Relaxed structures: Hf2N2S

In Hf2N2S, every Hf atom was replaced by Ti or Zr. Each began in the structure of Hf2N2S, and the atoms and the lattice relaxed within its symmetry.

Hf2N2S (P-3m1), relaxed in LDA (Quantum ESPRESSO):
{"group": "P-3m1", "cell": {"a": 3.533, "c": 6.3}, "sites": [["Hf", "2d", "1/3", "2/3", 0.2951], ["N", "2d", "1/3", "2/3", 0.635], ["S", "1a", 0, 0, 0]]}

Ti2N2S (P-3m1), relaxed in LDA (Quantum ESPRESSO):
{"group": "P-3m1", "cell": {"a": 3.329, "c": 6.021}, "sites": [["N", "2d", "1/3", "2/3", 0.6363], ["S", "1a", 0, 0, 0], ["Ti", "2d", "1/3", "2/3", 0.3003]]}

Zr2N2S (P-3m1), relaxed in LDA (Quantum ESPRESSO):
{"group": "P-3m1", "cell": {"a": 3.57, "c": 6.321}, "sites": [["N", "2d", "1/3", "2/3", 0.6352], ["S", "1a", 0, 0, 0], ["Zr", "2d", "1/3", "2/3", 0.2944]]}

Ti2N2S (P-3m1), held on the lattice of Hf2N2S, relaxed in r2SCAN (VASP):
{"group": "P-3m1", "cell": {"a": 3.569, "c": 6.4}, "sites": [["N", "2d", "1/3", "2/3", 0.6288], ["S", "1a", 0, 0, 0], ["Ti", "2d", "1/3", "2/3", 0.3133]]}

Ti2N2S (P-3m1), held on the lattice of Hf2N2S, relaxed in PBEsol (VASP):
{"group": "P-3m1", "cell": {"a": 3.553, "c": 6.344}, "sites": [["N", "2d", "1/3", "2/3", 0.6307], ["S", "1a", 0, 0, 0], ["Ti", "2d", "1/3", "2/3", 0.3142]]}

Ti2N2S (P-3m1), held on the lattice of Hf2N2S, relaxed in LDA (Quantum ESPRESSO):
{"group": "P-3m1", "cell": {"a": 3.533, "c": 6.3}, "sites": [["N", "2d", "1/3", "2/3", 0.6309], ["S", "1a", 0, 0, 0], ["Ti", "2d", "1/3", "2/3", 0.3147]]}
